Tetragonal BaIn4Bi2 from first principles

The starting structure is a calculated one from the Alexandria database (agm003444927).

How was it computed?
We optimised the atoms and lattice with plane-wave r2SCAN in VASP, keeping the symmetry. We then ran the hybrid HSE06 (VASP) on the result. For comparison we relaxed it with PBEsol (Quantum ESPRESSO) and the machine-learned potential PET-MAD-S 1.6.

Computing times, on virtual CPUs of a shared Intel Xeon server
Method | k-points | One run
r2SCAN (VASP) | 4×4×7 | not given
PBEsol (Quantum ESPRESSO) | 4×4×7 | 4 min on 16 CPUs
v2-sregTM (VASP) | 4×4×7 | not given
HSE06 (VASP) | 4×4×6 | not given
PET-MAD-S 1.6 | n/a | under 1 s on 1 CPU
One run is the wall time to compute the 14-atom cell from scratch, at fixed geometry with those k-points, plus any analysis of its bands, orbitals and charges, which differs between methods. HSE06 (VASP) takes its exact exchange from every second k-point along each axis.

HSE06 tends to make a metal's bands too wide and its moments too large, so a GGA is often nearer to measurement. The density of states is a broadened average over interpolated bands, and can be 20% or more from the value at the Fermi level itself.

Where are the atoms?
{"space_group": "P42/mnm (No. 136)", "abc_angstrom": [9.328, 9.328, 5.261], "angles": [90, 90, 90], "sites": [["In", "8i", 0.1388, 0.5949, 0], ["Ba", "2a", 0, 0, 0], ["Bi", "4f", 0.294, 0.294, 0]]}

What does the calculation predict?
Property | r2SCAN | HSE06 | PBEsol | PET-MAD-S 1.6
Formation energy (eV/atom) | −0.305 | n/a | −0.260 | −0.320
Volume per atom (Å³) | 32.69 | n/a | 31.46 | 32.08
Bulk modulus (GPa) | n/a | n/a | n/a | 30
Density of states within 0.4 eV of E_F (states/eV per atom) | 0.45 | 0.37 | 0.48 | n/a

It has no band gap in r2SCAN, and the states at the Fermi level are mainly In p, Bi p and In s. It has none in HSE06 either.

What is known of its stability?
At 0 K, PET-MAD-S 1.6 finds it unstable, with imaginary vibration in a supercell of 28 atoms (down to 25i cm⁻¹).